Computed properties of Ta2Nb3CN4 (P3m1)

The starting structure is that of NbN (P-6m2), with 2/5 of the Nb replaced by Ta and 1/5 of the N replaced by C in one ordered arrangement.

Method
Structure relaxed by PBE in the program Quantum ESPRESSO. Relaxed separately: the machine-learned potential MACE-MPA-0.

Computing times, on virtual CPUs of a shared server
Method | k-points | One run
PBE (Quantum ESPRESSO) | 12×12×2 | 1.7 min on 8 CPUs
r2SCAN (VASP) | 12×12×2 | not given
MACE-MPA-0 | n/a | under 1 s on 1 CPU
One run is the wall time to compute the 10-atom cell from scratch, at fixed geometry with those k-points, plus any analysis of its bands, orbitals and charges, which differs between methods.

The density of states is a broadened average over interpolated bands, and can be 20% or more from the value at the Fermi level itself. The formation energy's elemental references include diamond-cubic C.

Properties
Method | Formation energy (eV/atom) | Volume per atom (Å³) | Bulk modulus (GPa) | Density of states at E_F (states/eV per atom)
PBE | −0.996 | 11.04 | n/a | 0.30
MACE-MPA-0 | −0.893 | 11.07 | 363 | n/a

It has no band gap in PBE, and the states at the Fermi level are mainly Nb d and Ta d.

Stability
At 0 K, MACE-MPA-0 finds no imaginary vibration in a supercell of 40 atoms.

Structure
{"space_group": "P3m1 (No. 156)", "abc_angstrom": [2.975, 2.975, 14.405], "angles": [90, 90, 120], "sites": [["C", "1b", 0.3333, 0.6667, 0.0002], ["N", "1b", 0.3333, 0.6667, 0.7975], ["N", "1b", 0.3333, 0.6667, 0.5991], ["N", "1b", 0.3333, 0.6667, 0.4011], ["N", "1b", 0.3333, 0.6667, 0.2018], ["Nb", "1c", 0.6667, 0.3333, 0.9009], ["Nb", "1c", 0.6667, 0.3333, 0.7004], ["Nb", "1c", 0.6667, 0.3333, 0.3], ["Ta", "1c", 0.6667, 0.3333, 0.5002], ["Ta", "1c", 0.6667, 0.3333, 0.0988]]}